Crystal record: Ba3Zn2NiO6 (C2)

Ba3Zn2NiO6 was derived from BaZnO2 (P3121) by replacing 33.3% of the Zn by Ni in an ordered pattern.

The geometry is from HSE06 (our DFT code, 420 eV cutoff) under symmetry constraints. Single-point runs followed with local-orbital LDA+U (SIESTA; U = 5 eV on Ni 3d). Values from r2SCAN (our DFT code) follow a separate relaxation.

Computing times, on virtual CPUs of a shared AMD EPYC server
Method | k-points | One run
HSE06 (our DFT code) | 3×3×3 | 1.8 min on 2 CPUs
r2SCAN (our DFT code) | 5×5×4 | 3.8 min on 1 CPU
LDA+U (SIESTA) | 5×5×4 | not given
OFR2 (VASP) | 5×5×4 | not given
r2SCAN+rVV10 (our DFT code) | 5×5×4 | 74 s on 6 CPUs
HISS (our DFT code) | 3×3×3 | 2.5 min on 2 CPUs
PBEsol+DMFT (w2dynamics) | 6×6×6 | not given
One run is the wall time to compute the 12-atom cell from scratch, at fixed geometry with those k-points, plus any analysis of its bands, orbitals and charges, which differs between methods. Semilocal runs correct the energies, forces and stresses of HSE06 (our DFT code) and HISS (our DFT code) for a coarse k-mesh, and a single run's time leaves them out. DMFT's k-points and times are for primitive cells, which can have fewer atoms, and one run covers its bands and all the iterations of its loop.

The HSE06 k-mesh is coarse, which can put its gap about 0.05 eV off. Bulk Ba3Zn2NiO6 was computed with parallel spins. At its relaxed geometry under PBEsol, the lower of two antiparallel starts ends within 15 meV per magnetic atom, so the true order is left open.

The crystal is monoclinic (C2). Its primitive cell in POSCAR format:
Ba3Zn2NiO6
1.0
5.8144 0 0
-2.9072 5.1281 -0.0404
0 -0.0532 6.747
O Ni Zn Ba
6 1 2 3
Direct
0.134 0.6974 0.9598
0.295 0.416 0.2916
0.5763 0.8787 0.6251
0.6977 0.1213 0.0416
0.4366 0.3026 0.7069
0.8789 0.584 0.375
0.4148 0 0.8333
0.9976 0.4166 0.1657
0.5811 0.5834 0.501
0.3449 0 0.3333
0.9944 0.3456 0.6655
0.6488 0.6544 0.0012

Band gap (eV): HSE06 gives 2.99, r2SCAN gives 1.32, LDA+U gives 1.57
Formation energy (eV/atom): HSE06 gives −2.067, r2SCAN gives −2.145
Spin moment per atom (μB): HSE06 gives 0.17, r2SCAN gives 0.17, LDA+U gives 0.17
Volume per atom (Å³): HSE06 gives 16.76, r2SCAN gives 16.71

LDA in the program GPAW disagrees on the band gap, giving 0.00 eV. PBEsol in our DFT code disagrees on the band gap, giving 0.19 eV. Dynamical mean-field theory (PBEsol+DMFT in w2dynamics; U = 8.9 eV and J = 0.93 eV on Ni d; a static U of 8 eV on O p) describes the paramagnet at 600 K. Such results depend on U and J, and a gap is typically 0.6 eV off. The paramagnet is an insulator, whose states are 42% Ni d just below the gap and 49% just above. It has a gap of about 3.6 eV and unscreened d moments of up to 1.9 μB.

At 0 K, PBEsol in our DFT code finds no imaginary vibration at the zone centre.